Relaxed structures: CoPt3

Biaxial strain was applied to CoPt3 in the (001) plane. Positive strain is tensile. Indices refer to the conventional cell of the ordered crystal (C2/m). On the cubic axes of the simpler crystal in which Co and Pt aren't told apart, (001) is of the type {311}. The atoms and the rest of the lattice relaxed, so that the only stress is the imposed one.

CoPt3 (C2/m), spin-polarized, relaxed in PBEsol:
{"group": "C2/m", "cell": {"a": 8.999, "b": 2.718, "c": 4.694, "beta": 100.52}, "sites": [["Co", "2a", 0, 0, 0], ["Pt", "2d", 0, 0.5, 0.5], ["Pt", "4i", 0.2441, 0.5, 0.2427]]}

CoPt3 (C2/m), spin-polarized, relaxed in HSE12s:
{"group": "C2/m", "cell": {"a": 9.205, "b": 2.78, "c": 4.721, "beta": 101.27}, "sites": [["Co", "2a", 0, 0, 0], ["Pt", "2d", 0, 0.5, 0.5], ["Pt", "4i", 0.2449, 0.5, 0.2498]]}

CoPt3 (C2/m), spin-polarized, relaxed in HSE06:
{"group": "C2/m", "cell": {"a": 9.175, "b": 2.767, "c": 4.723, "beta": 101.08}, "sites": [["Co", "2a", 0, 0, 0], ["Pt", "2d", 0, 0.5, 0.5], ["Pt", "4i", 0.2453, 0.5, 0.2491]]}

CoPt3 (C2/m), +1.2% biaxial strain in the (001) plane, spin-polarized, relaxed in r2SCAN:
{"group": "C2/m", "cell": {"a": 9.197, "b": 2.776, "c": 4.682, "beta": 101.37}, "sites": [["Co", "2a", 0, 0, 0], ["Pt", "2d", 0, 0.5, 0.5], ["Pt", "4i", 0.2446, 0.5, 0.2451]]}

CoPt3 (C2/m), +1.2% biaxial strain in the (001) plane, spin-polarized, relaxed in PBEsol:
{"group": "C2/m", "cell": {"a": 9.107, "b": 2.75, "c": 4.648, "beta": 101.22}, "sites": [["Co", "2a", 0, 0, 0], ["Pt", "2d", 0, 0.5, 0.5], ["Pt", "4i", 0.2436, 0.5, 0.2431]]}

CoPt3 (C2/m), +1.2% biaxial strain in the (001) plane, spin-polarized, relaxed in HSE12s:
{"group": "C2/m", "cell": {"a": 9.316, "b": 2.813, "c": 4.678, "beta": 102.0}, "sites": [["Co", "2a", 0, 0, 0], ["Pt", "2d", 0, 0.5, 0.5], ["Pt", "4i", 0.2443, 0.5, 0.2499]]}

CoPt3 (C2/m), +1.2% biaxial strain in the (001) plane, spin-polarized, relaxed in HSE06:
{"group": "C2/m", "cell": {"a": 9.285, "b": 2.801, "c": 4.68, "beta": 101.88}, "sites": [["Co", "2a", 0, 0, 0], ["Pt", "2d", 0, 0.5, 0.5], ["Pt", "4i", 0.2446, 0.5, 0.2494]]}

CoPt3 (C2/m), +2.4% biaxial strain in the (001) plane, spin-polarized, relaxed in r2SCAN:
{"group": "C2/m", "cell": {"a": 9.307, "b": 2.809, "c": 4.641, "beta": 102.18}, "sites": [["Co", "2a", 0, 0, 0], ["Pt", "2d", 0, 0.5, 0.5], ["Pt", "4i", 0.2439, 0.5, 0.2455]]}

CoPt3 (C2/m), +2.4% biaxial strain in the (001) plane, spin-polarized, relaxed in PBEsol:
{"group": "C2/m", "cell": {"a": 9.215, "b": 2.783, "c": 4.605, "beta": 102.03}, "sites": [["Co", "2a", 0, 0, 0], ["Pt", "2d", 0, 0.5, 0.5], ["Pt", "4i", 0.2429, 0.5, 0.2433]]}

CoPt3 (C2/m), +2.4% biaxial strain in the (001) plane, spin-polarized, relaxed in HSE12s:
{"group": "C2/m", "cell": {"a": 9.427, "b": 2.846, "c": 4.637, "beta": 102.76}, "sites": [["Co", "2a", 0, 0, 0], ["Pt", "2d", 0, 0.5, 0.5], ["Pt", "4i", 0.2437, 0.5, 0.2498]]}

CoPt3 (C2/m), +2.4% biaxial strain in the (001) plane, spin-polarized, relaxed in HSE06:
{"group": "C2/m", "cell": {"a": 9.396, "b": 2.834, "c": 4.641, "beta": 102.76}, "sites": [["Co", "2a", 0, 0, 0], ["Pt", "2d", 0, 0.5, 0.5], ["Pt", "4i", 0.2438, 0.5, 0.2493]]}

CoPt3 (C2/m), +3.6% biaxial strain in the (001) plane, spin-polarized, relaxed in r2SCAN:
{"group": "C2/m", "cell": {"a": 9.417, "b": 2.842, "c": 4.602, "beta": 103.15}, "sites": [["Co", "2a", 0, 0, 0], ["Pt", "2d", 0, 0.5, 0.5], ["Pt", "4i", 0.2429, 0.5, 0.2456]]}

CoPt3 (C2/m), +3.6% biaxial strain in the (001) plane, spin-polarized, relaxed in PBEsol:
{"group": "C2/m", "cell": {"a": 9.324, "b": 2.816, "c": 4.565, "beta": 102.99}, "sites": [["Co", "2a", 0, 0, 0], ["Pt", "2d", 0, 0.5, 0.5], ["Pt", "4i", 0.2421, 0.5, 0.2432]]}

CoPt3 (C2/m), +3.6% biaxial strain in the (001) plane, spin-polarized, relaxed in HSE12s:
{"group": "C2/m", "cell": {"a": 9.538, "b": 2.88, "c": 4.6, "beta": 103.6}, "sites": [["Co", "2a", 0, 0, 0], ["Pt", "2d", 0, 0.5, 0.5], ["Pt", "4i", 0.2429, 0.5, 0.2496]]}

CoPt3 (C2/m), +3.6% biaxial strain in the (001) plane, spin-polarized, relaxed in HSE06:
{"group": "C2/m", "cell": {"a": 9.507, "b": 2.867, "c": 4.604, "beta": 103.73}, "sites": [["Co", "2a", 0, 0, 0], ["Pt", "2d", 0, 0.5, 0.5], ["Pt", "4i", 0.2426, 0.5, 0.2489]]}

CoPt3 (C2/m), +3.6% biaxial strain in the (001) plane, other dimensions held, spin-polarized, relaxed in r2SCAN:
{"group": "C2/m", "cell": {"a": 9.415, "b": 2.842, "c": 4.732, "beta": 101.01}, "sites": [["Co", "2a", 0, 0, 0], ["Pt", "2d", 0, 0.5, 0.5], ["Pt", "4i", 0.2455, 0.5, 0.2468]]}

CoPt3 (C2/m), +3.6% biaxial strain in the (001) plane, other dimensions held, spin-polarized, relaxed in PBEsol:
{"group": "C2/m", "cell": {"a": 9.323, "b": 2.816, "c": 4.699, "beta": 100.89}, "sites": [["Co", "2a", 0, 0, 0], ["Pt", "2d", 0, 0.5, 0.5], ["Pt", "4i", 0.2441, 0.5, 0.2437]]}

CoPt3 (C2/m), +3.6% biaxial strain in the (001) plane, other dimensions held, spin-polarized, relaxed in HSE12s:
{"group": "C2/m", "cell": {"a": 9.536, "b": 2.88, "c": 4.727, "beta": 101.64}, "sites": [["Co", "2a", 0, 0, 0], ["Pt", "2d", 0, 0.5, 0.5], ["Pt", "4i", 0.2443, 0.5, 0.2511]]}

CoPt3 (C2/m), +3.6% biaxial strain in the (001) plane, other dimensions held, spin-polarized, relaxed in HSE06:
{"group": "C2/m", "cell": {"a": 9.504, "b": 2.867, "c": 4.729, "beta": 101.45}, "sites": [["Co", "2a", 0, 0, 0], ["Pt", "2d", 0, 0.5, 0.5], ["Pt", "4i", 0.2447, 0.5, 0.2506]]}
